Relaxed structures: SrGaAl2Si

Films of SrGaAl2Si with (11-20) faces were cut to different thicknesses. Each has the bulk's composition, and bare surfaces. Indices refer to the conventional cell of the ordered crystal (P-3m1). The in-plane lattice was held at the bulk's, and all atoms relaxed.

SrGaAl2Si (P-3m1), relaxed in PBE:
{"group": "P-3m1", "cell": {"a": 4.185, "c": 15.523}, "sites": [["Al", "2d", "1/3", "2/3", 0.1889], ["Al", "2d", "1/3", "2/3", 0.7001], ["Ga", "2d", "1/3", "2/3", 0.3627], ["Si", "2d", "1/3", "2/3", 0.8658], ["Sr", "1a", 0, 0, 0], ["Sr", "1b", 0, 0, 0.5]]}

The (11-20) surface of SrGaAl2Si (P-3m1), 4.2 Å film, relaxed in PBE:
20
Lattice="15.5227 0 0 0 7.2486 0 0 0 15.0924" pbc="T T F"
Si 2.068 1.24 6.326
Ga 9.875 1.152 6.338
Si 13.455 6.009 6.326
Ga 5.648 6.097 6.338
Sr 7.761 3.624 6.615
Al 4.662 1.232 6.667
Sr 0 3.624 6.671
Al 10.86 6.016 6.667
Al 12.515 0.925 7.012
Al 3.008 6.323 7.012
Al 3.008 2.699 8.08
Al 12.515 4.55 8.08
Sr 0 0 8.422
Al 10.86 2.392 8.426
Al 4.662 4.856 8.426
Sr 7.761 0 8.477
Si 13.455 2.385 8.766
Ga 5.648 2.472 8.754
Ga 9.875 4.776 8.754
Si 2.068 4.864 8.766

The (11-20) surface of SrGaAl2Si (P-3m1), 6.3 Å film, relaxed in PBE:
30
Lattice="15.5227 0 0 0 7.2486 0 0 0 17.1848" pbc="T T F"
Si 2.127 1.24 6.336
Sr 0 3.624 6.323
Si 13.396 6.009 6.336
Sr 7.761 3.624 6.488
Ga 9.995 1.252 6.553
Ga 5.527 5.997 6.553
Al 4.574 1.18 6.678
Al 10.948 6.068 6.678
Al 12.589 0.989 6.995
Al 2.934 6.259 6.995
Sr 0 0 8.592
Sr 7.761 0 8.592
Al 2.798 2.233 8.592
Ga 5.694 2.471 8.592
Al 11.032 2.568 8.592
Si 13.648 2.608 8.592
Si 1.875 4.641 8.592
Al 4.491 4.681 8.592
Ga 9.829 4.778 8.592
Al 12.725 5.016 8.592
Al 12.589 0.989 10.19
Al 2.934 6.259 10.19
Al 4.574 1.18 10.507
Al 10.948 6.068 10.507
Ga 9.995 1.252 10.632
Ga 5.527 5.997 10.632
Sr 7.761 3.624 10.696
Si 2.127 1.24 10.849
Si 13.396 6.009 10.849
Sr 0 3.624 10.862

The (11-20) surface of SrGaAl2Si (P-3m1), 8.4 Å film, relaxed in PBE:
40
Lattice="15.5227 0 0 0 7.2486 0 0 0 19.2772" pbc="T T F"
Ga 10.098 1.411 6.201
Ga 5.425 5.838 6.201
Si 2.234 1.281 6.392
Sr 0 3.624 6.445
Sr 7.761 3.624 6.415
Si 13.289 5.968 6.392
Al 12.617 1.094 6.7
Al 2.906 6.155 6.7
Al 4.629 1.011 6.972
Al 10.894 6.237 6.972
Sr 7.761 0 8.283
Sr 0 0 8.4
Al 10.966 2.246 8.64
Al 2.831 2.404 8.603
Si 13.532 2.47 8.607
Si 1.991 4.779 8.607
Al 12.692 4.845 8.603
Al 4.557 5.003 8.64
Ga 5.711 2.669 8.662
Ga 9.811 4.579 8.662
Ga 9.811 0.955 10.615
Al 4.557 1.378 10.637
Al 10.966 5.87 10.637
Ga 5.711 6.294 10.615
Si 1.991 1.154 10.67
Al 12.692 1.22 10.674
Al 2.831 6.028 10.674
Si 13.532 6.094 10.67
Sr 0 3.624 10.877
Sr 7.761 3.624 10.994
Al 10.894 2.613 12.305
Al 4.629 4.636 12.305
Al 2.906 2.531 12.577
Al 12.617 4.718 12.577
Sr 0 0 12.832
Sr 7.761 0 12.862
Si 13.289 2.343 12.885
Si 2.234 4.905 12.885
Ga 5.425 2.214 13.076
Ga 10.098 5.035 13.076
